Crystal record: CdSnGeO5 (C2/c)

The starting structure is a calculated one from the Alexandria database (agm005063468).

Our DFT code relaxed the cell in HSE06, with our DFT code's soft PAW datasets, plane waves to 420 eV, Gaussian smearing of 0.02 eV, and energies, forces and stresses corrected to twice the k-points along each axis by r2SCAN's change. A copy was also relaxed with r2SCAN (our DFT code) and the machine-learned potential MACE-MPA-0.

Computing times, on virtual CPUs of a shared AMD EPYC server
Method | k-points | One run
HSE06 (our DFT code) | 3×3×3 | 47 s on 2 CPUs
r2SCAN (our DFT code) | 5×5×4 | 96 s on 1 CPU
r2SCAN+D3(BJ) (our DFT code) | 5×5×4 | 1.8 min on 2 CPUs
TASK (VASP) | 5×5×4 | not given
HISS (our DFT code) | 3×3×3 | 1.9 min on 1 CPU
MACE-MPA-0 | n/a | under 1 s on 1 CPU
One run is the wall time to compute the 16-atom cell from scratch, at fixed geometry with those k-points, plus any analysis of its bands, orbitals and charges, which differs between methods. Semilocal runs correct the energies, forces and stresses of HSE06 (our DFT code) and HISS (our DFT code) for a coarse k-mesh, and a single run's time leaves them out.

The HSE06 k-mesh is coarse, which can put its gap about 0.05 eV off.

Band gap (eV): HSE06 gives 3.50, r2SCAN gives 2.37
Formation energy (eV/atom): HSE06 gives −1.574, r2SCAN gives −1.725, MACE-MPA-0 gives −1.687
Volume per atom (Å³): HSE06 gives 12.92, r2SCAN gives 12.74, MACE-MPA-0 gives 13.33
Harmonic-mean electron mass (m_e): r2SCAN gives 0.266
Highest TO phonon at Γ (cm⁻¹): HSE06 gives 853, r2SCAN gives 837, MACE-MPA-0 gives 772

The hybrid HISS in our DFT code disagrees on the band gap, giving 4.71 eV.

At 0 K, HSE06 finds a vibration that is very soft or unstable, though r2SCAN finds no imaginary vibration at the zone centre.

The crystal is monoclinic (C2/c). Its primitive cell in fractional coordinates:
a, b, c = 5.635, 5.635, 7.394 Å; α, β, γ = 104.91°, 104.91°, 104.14°
O 0.9138 0.0862 0.75
O 0.0862 0.9138 0.25
O 0.8899 0.3162 0.1166
O 0.1101 0.6838 0.8834
O 0.6838 0.1101 0.3834
O 0.3162 0.8899 0.6166
O 0.7275 0.6351 0.4119
O 0.2725 0.3649 0.5881
O 0.3649 0.2725 0.0881
O 0.6351 0.7275 0.9119
Ge 0.3248 0.6752 0.75
Ge 0.6752 0.3248 0.25
Cd 0.6715 0.3285 0.75
Cd 0.3285 0.6715 0.25
Sn 0 0 0.5
Sn 0 0 0